Relaxed structures: WB2

In WB2, every W atom was replaced by V, Cr, Mo or Ta. Each began in the structure of WB2, and the atoms and the lattice relaxed within its symmetry.

VB2 (P63/mmc), relaxed in PBEsol (our DFT code):
{"group": "P6_3/mmc", "cell": {"a": 2.921, "c": 13.281}, "sites": [["B", "2b", 0, 0, 0.25], ["B", "2d", "1/3", "2/3", 0.75], ["B", "4f", "1/3", "2/3", 0.5221], ["V", "4f", "1/3", "2/3", 0.1384]]}

VB2 (P63/mmc), relaxed in r2SCAN+rVV10 (our DFT code):
{"group": "P6_3/mmc", "cell": {"a": 2.929, "c": 13.325}, "sites": [["B", "2b", 0, 0, 0.25], ["B", "2d", "1/3", "2/3", 0.75], ["B", "4f", "1/3", "2/3", 0.5217], ["V", "4f", "1/3", "2/3", 0.1382]]}

CrB2 (P63/mmc), relaxed in PBEsol (our DFT code):
{"group": "P6_3/mmc", "cell": {"a": 2.893, "c": 12.69}, "sites": [["B", "2b", 0, 0, 0.25], ["B", "2d", "1/3", "2/3", 0.75], ["B", "4f", "1/3", "2/3", 0.5254], ["Cr", "4f", "1/3", "2/3", 0.139]]}

CrB2 (P63/mmc), relaxed in PBE (VASP):
{"group": "P6_3/mmc", "cell": {"a": 2.912, "c": 12.825}, "sites": [["B", "2b", 0, 0, 0.25], ["B", "2d", "1/3", "2/3", 0.75], ["B", "4f", "1/3", "2/3", 0.5248], ["Cr", "4f", "1/3", "2/3", 0.1385]]}

MoB2 (P63/mmc), relaxed in PBEsol (our DFT code):
{"group": "P6_3/mmc", "cell": {"a": 3.0, "c": 13.873}, "sites": [["B", "2b", 0, 0, 0.25], ["B", "2d", "1/3", "2/3", 0.75], ["B", "4f", "1/3", "2/3", 0.523], ["Mo", "4f", "1/3", "2/3", 0.1365]]}

MoB2 (P63/mmc), relaxed in r2SCAN+rVV10 (our DFT code):
{"group": "P6_3/mmc", "cell": {"a": 3.009, "c": 13.911}, "sites": [["B", "2b", 0, 0, 0.25], ["B", "2d", "1/3", "2/3", 0.75], ["B", "4f", "1/3", "2/3", 0.5228], ["Mo", "4f", "1/3", "2/3", 0.1364]]}

TaB2 (P63/mmc), relaxed in PBEsol (our DFT code):
{"group": "P6_3/mmc", "cell": {"a": 3.032, "c": 14.514}, "sites": [["B", "2b", 0, 0, 0.25], ["B", "2d", "1/3", "2/3", 0.75], ["B", "4f", "1/3", "2/3", 0.5203], ["Ta", "4f", "1/3", "2/3", 0.1352]]}

TaB2 (P63/mmc), relaxed in r2SCAN+rVV10 (our DFT code):
{"group": "P6_3/mmc", "cell": {"a": 3.038, "c": 14.555}, "sites": [["B", "2b", 0, 0, 0.25], ["B", "2d", "1/3", "2/3", 0.75], ["B", "4f", "1/3", "2/3", 0.52], ["Ta", "4f", "1/3", "2/3", 0.135]]}

CrB2 (P63/mmc), held on the lattice of WB2, relaxed in PBEsol (our DFT code):
{"group": "P6_3/mmc", "cell": {"a": 3.0, "c": 13.944}, "sites": [["B", "2b", 0, 0, 0.25], ["B", "2d", "1/3", "2/3", 0.75], ["B", "4f", "1/3", "2/3", 0.5223], ["Cr", "4f", "1/3", "2/3", 0.1371]]}

CrB2 (P63/mmc), held on the lattice of WB2, relaxed in PBE (VASP):
{"group": "P6_3/mmc", "cell": {"a": 3.016, "c": 14.043}, "sites": [["B", "2b", 0, 0, 0.25], ["B", "2d", "1/3", "2/3", 0.75], ["B", "4f", "1/3", "2/3", 0.5215], ["Cr", "4f", "1/3", "2/3", 0.1366]]}

CrB2 (P63/mmc), held on the lattice of WB2, relaxed in r2SCAN+rVV10 (our DFT code):
{"group": "P6_3/mmc", "cell": {"a": 3.005, "c": 13.954}, "sites": [["B", "2b", 0, 0, 0.25], ["B", "2d", "1/3", "2/3", 0.75], ["B", "4f", "1/3", "2/3", 0.5223], ["Cr", "4f", "1/3", "2/3", 0.137]]}
